Crystal record: Co2SbVO6 (Cmcm)

The starting structure is that of Mg2BiVO6 (Cmcm), with Mg replaced by Co, and Bi replaced by Sb.

VASP relaxed the atoms and the lattice in PBE+U, with PBE PAW potentials (O, V_pv, Co, Sb), a 520 eV cutoff, Gaussian smearing of 0.05 eV, U = 3.25 eV on V d, U = 3.32 eV on Co d and 4×4×4 k-points along the computed cell's own vectors. r2SCAN was run once at that geometry, with no U, from the same starting spins. The spins are collinear and spin–orbit coupling is left out, so no moment has an orbital part. An atom's moment is the part within a sphere round it, so the atoms' moments needn't add up to the cell's. In a test, such moments on V to Ni lay typically 0.2 to 0.4 μB from measured ordered moments. In a test, a search of spin orders like the one below ended with antiparallel spins for three in four known antiferromagnets, and with parallel ones for seven in eight ferromagnets.

Computing times, on virtual CPUs of a shared server
Method | k-points | Work | Runs | Total CPU time
PBE+U (VASP) | 4×4×4 | 1 cell of 20 atoms, relaxed | 15 | 9 h
r2SCAN (VASP) | 4×4×4 | 1 cell of 20 atoms, fixed geometry | 1 | 67 min
A total includes any relaxation, mostly from another method's geometry, and further runs for band edges, spin states, other properties or references, whose cells and meshes can differ.

The PBE+U formation energy is against the pure elements, each relaxed by the same method but with no U on V or Co. It includes the fitted corrections of Wang et al. (2021) that the Materials Project uses: −0.687 eV for each O, −1.700 eV for each V and −1.638 eV for each Co. In a test on known compounds, such values lay typically 0.05 eV per atom from measured enthalpies, and over 0.18 in one case of ten. It doesn't show whether the crystal is stable against other compounds.

Property | Method and value
Net spin moment of the 20-atom cell | PBE+U gives 0.00 μB, r2SCAN gives 0.00 μB
Formation energy | PBE+U gives −1.803 eV/atom
Volume | PBE+U gives 13.76 Å³ per atom

In PBE+U the state given has antiparallel spins that cancel, and a gap at the computed k-points. Its spins started with sizes of 4 μB on Co. The crystal was first relaxed from a start with parallel spins, and two other patterns of signs were then tried at that geometry. The lower lay 9 meV per atom of Co below the first state, so it was relaxed in its turn and is the one given. The first had parallel spins, with a net moment of 12.00 μB for this cell. So small a difference leaves the true order open. The same was done from low starting moments on Co, which ended 161 meV per atom higher, with up to 1.0 μB on Co. The relaxation kept the symmetry of the atoms and their starting spins. Any distortions of under 0.02 Å were then averaged out.

The crystal is orthorhombic (Cmcm). Its 20-atom cell in fractional coordinates:
a, b, c = 7.492, 7.492, 5.426 Å; α, β, γ = 90°, 90°, 115.36°
O 0.3955 0.9543 0.25
O 0.6045 0.0457 0.75
O 0.9543 0.3955 0.75
O 0.0457 0.6045 0.25
O 0.6176 0.3824 0.4883
O 0.3824 0.6176 0.9883
O 0.3824 0.6176 0.5117
O 0.6176 0.3824 0.0117
O 0.1616 0.1616 0
O 0.8384 0.8384 0.5
O 0.1616 0.1616 0.5
O 0.8384 0.8384 0
V 0.2983 0.7017 0.25
V 0.7017 0.2983 0.75
Co 0.4007 0.2181 0.25
Co 0.5993 0.7819 0.75
Co 0.7819 0.5993 0.25
Co 0.2181 0.4007 0.75
Sb 0.0819 0.9181 0.75
Sb 0.9181 0.0819 0.25

Spin moments in μB, in the same order of atoms:
PBE+U: 0.03 −0.03 −0.03 0.03 0.04 −0.04 −0.04 0.04 0.00 0.00 0.00 0.00 −0.01 0.01 2.71 −2.71 2.71 −2.71 0.00 0.00
r2SCAN: 0.04 −0.04 −0.04 0.04 0.06 −0.06 −0.06 0.06 0.00 0.00 0.00 0.00 −0.02 0.02 2.66 −2.66 2.66 −2.66 0.00 0.00